Crystal record: Ti3MoC3 (Cmcm)

The starting structure is a calculated one from the Alexandria database (agm005994183).

We optimised the atoms and lattice with plane-wave r2SCAN in our DFT code, keeping the symmetry. We then ran the hybrid HSE06 (our DFT code) on the result. For comparison we relaxed it with PBEsol (our DFT code) and the machine-learned potential PET-OMAD-S.

Computing times, on virtual CPUs of a shared AMD EPYC server
Method | k-points | One run
r2SCAN (our DFT code) | 5×5×7 | 48 s on 1 CPU
r2SCAN (VASP) | 5×5×7 | not given
PBEsol (our DFT code) | 5×5×7 | 32 s on 1 CPU
r2SCAN+SOC (our DFT code) | 5×5×7 | 64 s on 2 CPUs
HSE06 (our DFT code) | 5×5×7 | 56 s on 4 CPUs
HSE12s (our DFT code) | 5×5×7 | 58 s on 4 CPUs
PET-OMAD-S | n/a | under 1 s on 1 CPU
One run is the wall time to compute the 14-atom cell from scratch, at fixed geometry with those k-points, plus any analysis of its bands, orbitals and charges, which differs between methods.

The formation energy's elemental references include diamond-cubic C. HSE06 tends to make a metal's bands too wide and its moments too large, so a GGA is often nearer to measurement. The density of states is a broadened average over interpolated bands, and can be 20% or more from the value at the Fermi level itself.

Property | Method and value
Formation energy (eV/atom) | r2SCAN gives −0.815, PBEsol gives −0.739, PET-OMAD-S gives −0.773
Volume per atom (Å³) | r2SCAN gives 11.25, PBEsol gives 11.00, PET-OMAD-S gives 11.00
Bulk modulus (GPa) | PBEsol gives 249, PET-OMAD-S gives 231
Density of states within 0.4 eV of E_F (states/eV per atom) | r2SCAN gives 0.33, HSE06 gives 0.25, PBEsol gives 0.39
Shear modulus (GPa) | PBEsol gives 151, PET-OMAD-S gives 158
Debye temperature from elasticity (K) | PBEsol gives 750, PET-OMAD-S gives 765

It has no band gap in r2SCAN, and the states at the Fermi level are mainly Ti d and Mo d. It has none in HSE06 or HSE12s either.

At 0 K, PBEsol finds no imaginary vibration at the zone centre.

data_Ti3MoC3
_symmetry_space_group_name_H-M 'Cmcm'
_symmetry_Int_Tables_number 63
_cell_length_a 8.65
_cell_length_b 8.427
_cell_length_c 4.322
_cell_angle_alpha 90
_cell_angle_beta 90
_cell_angle_gamma 90
loop_
_atom_site_label
_atom_site_fract_x
_atom_site_fract_y
_atom_site_fract_z
C1 0 0.1324 0.75
C2 0.2499 0.1248 0.25
Ti1 0 0.12 0.25
Ti2 0.2618 0.3722 0.25
Mo1 0 0.6053 0.25